Relaxed structures: Ba4In2O

In Ba4In2O, one O atom in 4 was replaced by C or S. All runs used one cell of 28 atoms, in which the atoms and the lattice relaxed.

Ba4In2O (P21/m), relaxed in r2SCAN:
{"group": "P2_1/m", "cell": {"a": 8.504, "b": 7.547, "c": 9.175, "beta": 104.13}, "sites": [["Ba", "2e", 0.0835, 0.75, 0.3761], ["Ba", "2e", 0.4108, 0.25, 0.5688], ["Ba", "4f", 0.2767, 0.0004, 0.0739], ["In", "2e", 0.0132, 0.75, 0.7588], ["In", "2e", 0.3536, 0.75, 0.7426], ["O", "2e", 0.3183, 0.75, 0.256]]}

Ba4In2O (P21/m), relaxed in PBEsol:
{"group": "P2_1/m", "cell": {"a": 8.348, "b": 7.443, "c": 8.948, "beta": 104.47}, "sites": [["Ba", "2e", 0.0794, 0.75, 0.3713], ["Ba", "2e", 0.4092, 0.25, 0.5668], ["Ba", "4f", 0.2768, 0.0021, 0.0693], ["In", "2e", 0.0094, 0.75, 0.7586], ["In", "2e", 0.3547, 0.75, 0.7389], ["O", "2e", 0.3174, 0.75, 0.2532]]}

Ba4In2O (P21/m), relaxed in HSE06:
{"group": "P2_1/m", "cell": {"a": 8.554, "b": 7.601, "c": 9.225, "beta": 104.08}, "sites": [["Ba", "2e", 0.0877, 0.75, 0.3793], ["Ba", "2e", 0.4116, 0.25, 0.5722], ["Ba", "4f", 0.2765, 0.5013, 0.0777], ["In", "2e", 0.0142, 0.75, 0.7603], ["In", "2e", 0.3533, 0.75, 0.7476], ["O", "2e", 0.3187, 0.75, 0.258]]}

C substituting for O in Ba4In2O (P21/m), 1 in 4, relaxed in r2SCAN:
28
Lattice="6.1271 0 8.95 -8.4697 7.5412 0.0505 -8.4697 -7.5412 0.0505" pbc="T T T"
Ba -14.771 0.02 0.744
Ba -6.301 3.751 0.693
Ba -6.29 -3.778 0.773
Ba -6.29 0.008 0.773
In -0.71 1.745 2.191
In -9.18 2.025 2.241
O -6.375 5.656 2.303
In -12.006 1.751 2.431
In -3.536 2.02 2.381
C -6.374 -1.885 2.509
Ba -0.155 -1.885 3.31
Ba -8.75 -1.885 3.497
Ba -4.505 5.656 3.906
Ba -4.325 -1.885 3.977
Ba -6.272 -5.41 4.973
Ba -6.272 1.64 4.973
Ba -10.607 1.913 5.741
Ba -2.137 1.858 5.69
In 1.204 -1.885 6.581
O -4.455 -5.592 6.679
O -4.455 1.821 6.679
In -7.244 -1.885 6.792
In -1.647 -1.885 6.828
In -10.155 -1.885 6.895
Ba 3.858 0.025 8.199
Ba -4.611 3.746 8.25
Ba -4.507 -3.755 8.353
Ba -4.507 -0.016 8.353

C substituting for O in Ba4In2O (P21/m), 1 in 4, relaxed in PBEsol:
28
Lattice="6.0311 0 8.7001 -8.3281 7.4132 0.043 -8.3281 -7.4132 0.043" pbc="T T T"
Ba -14.507 0.039 0.643
Ba -6.178 3.668 0.6
Ba -6.174 -3.705 0.749
Ba -6.174 -0.001 0.749
In -0.66 1.728 2.124
In -8.989 1.979 2.167
O -6.266 5.56 2.185
In -3.499 1.95 2.324
In -11.827 1.757 2.367
C -6.28 -1.853 2.515
Ba -0.171 -1.853 3.168
Ba -8.679 -1.853 3.344
Ba -4.436 5.56 3.796
Ba -4.218 -1.853 3.92
Ba -6.181 -5.294 4.819
Ba -6.181 1.587 4.819
Ba -2.075 1.816 5.556
Ba -10.403 1.891 5.598
In 1.207 -1.853 6.377
O -4.375 -5.493 6.502
In -7.073 -1.853 6.508
O -4.375 1.787 6.502
In -9.996 -1.853 6.665
In -1.638 -1.853 6.652
Ba 3.794 0.009 7.998
Ba -4.534 3.698 8.041
Ba -4.433 -3.678 8.157
Ba -4.433 -0.028 8.157

C substituting for O in Ba4In2O (P21/m), 1 in 4, relaxed in HSE06:
28
Lattice="6.1373 0 8.9884 -8.5104 7.6167 0.0688 -8.5104 -7.6167 0.0688" pbc="T T T"
Ba -6.341 3.804 0.741
Ba -6.336 -3.808 0.823
Ba -14.852 0.004 0.81
Ba -6.336 -0.001 0.823
In -0.715 1.753 2.201
In -9.226 2.055 2.27
O -6.416 5.713 2.342
In -12.053 1.762 2.443
In -3.543 2.046 2.375
C -6.418 -1.904 2.522
Ba -0.14 -1.904 3.323
Ba -8.759 -1.904 3.564
Ba -4.537 5.713 3.918
Ba -4.364 -1.904 3.978
Ba -6.296 -5.466 5.021
Ba -6.296 1.657 5.021
Ba -2.185 1.888 5.716
Ba -10.696 1.92 5.784
In 1.17 -1.904 6.63
O -4.488 -5.651 6.722
O -4.488 1.842 6.722
In -7.312 -1.904 6.898
In -1.657 -1.904 6.867
In -1.715 5.713 6.902
Ba 3.863 0.042 8.218
Ba -4.647 3.767 8.286
Ba -4.538 -3.809 8.388
Ba -4.538 0 8.388

S substituting for O in Ba4In2O (P21/m), 1 in 4, relaxed in r2SCAN:
28
Lattice="6.1957 0 8.791 -8.7046 7.5042 0.1536 -8.7046 -7.5042 0.1536" pbc="T T T"
Ba -6.605 -3.819 0.754
Ba -6.605 0.067 0.754
Ba -6.505 3.729 0.91
Ba -15.21 0.023 1.063
In -0.71 1.731 2.146
In -3.646 1.89 2.257
In -9.415 2.021 2.3
In -12.35 1.862 2.411
O -6.558 5.628 2.502
S -6.554 -1.876 3.181
Ba -3.63 -1.876 3.2
Ba -9.525 -1.876 3.459
Ba 0.023 -1.876 3.584
Ba -4.743 5.628 4.127
Ba -6.405 -4.854 4.92
Ba -6.405 1.102 4.92
Ba -2.293 1.801 5.613
Ba -10.997 1.951 5.767
O -4.636 -5.446 6.581
O -4.636 1.694 6.581
In -1.891 5.628 6.748
In -1.892 -1.876 6.791
In 1.079 -1.876 6.874
In -7.786 -1.876 6.987
Ba 3.87 0.101 7.975
Ba -4.834 3.651 8.129
Ba -4.712 -3.702 8.342
Ba -4.712 -0.05 8.342

S substituting for O in Ba4In2O (P21/m), 1 in 4, relaxed in PBEsol:
28
Lattice="6.2462 0 8.5121 -8.5582 7.4083 -0.0045 -8.5582 -7.4083 -0.0045" pbc="T T T"
Ba -14.894 0.032 0.482
Ba -6.335 3.672 0.487
Ba -6.442 -3.721 0.778
Ba -6.442 0.017 0.778
In -0.617 1.712 1.999
In -9.175 1.992 1.994
In -12.161 1.84 2.111
In -3.603 1.864 2.115
O -6.401 5.556 2.065
Ba -9.447 -1.852 3.028
S -6.546 -1.852 3.34
Ba 0.033 -1.852 3.252
Ba -3.647 -1.852 3.359
Ba -4.659 5.556 3.759
Ba -6.28 -5.096 4.679
Ba -6.28 1.392 4.679
Ba -2.105 1.822 5.334
Ba -10.663 1.882 5.329
In -7.381 -1.852 6.177
O -4.425 -5.459 6.251
In -10.308 -1.852 6.32
O -4.425 1.755 6.251
In 1.235 -1.852 6.515
In -1.689 -1.852 6.558
Ba 3.985 0.02 7.788
Ba -4.573 3.684 7.784
Ba -4.468 -3.667 7.915
Ba -4.468 -0.037 7.915

S substituting for O in Ba4In2O (P21/m), 1 in 4, relaxed in HSE06:
28
Lattice="6.2314 0 8.8171 -8.7481 7.5602 0.1494 -8.7481 -7.5602 0.1494" pbc="T T T"
Ba -6.644 -3.843 0.794
Ba -6.644 0.063 0.794
Ba -6.55 3.763 0.932
Ba -15.298 0.017 1.082
In -0.717 1.752 2.13
In -3.674 1.882 2.225
In -9.465 2.028 2.279
In -12.422 1.898 2.374
O -6.59 5.67 2.514
S -6.584 -1.89 3.217
Ba -3.668 -1.89 3.172
Ba -9.534 -1.89 3.471
Ba 0.046 -1.89 3.613
Ba -4.759 5.67 4.103
Ba -6.431 -4.904 4.948
Ba -6.431 1.124 4.948
Ba -2.326 1.797 5.603
Ba -11.074 1.983 5.752
O -4.656 -5.476 6.587
O -4.656 1.696 6.587
In -1.87 -1.89 6.821
In -1.882 5.67 6.777
In 1.087 -1.89 6.935
In -7.827 -1.89 7.021
Ba 3.897 0.117 7.971
Ba -4.851 3.663 8.121
Ba -4.718 -3.747 8.35
Ba -4.718 -0.033 8.35
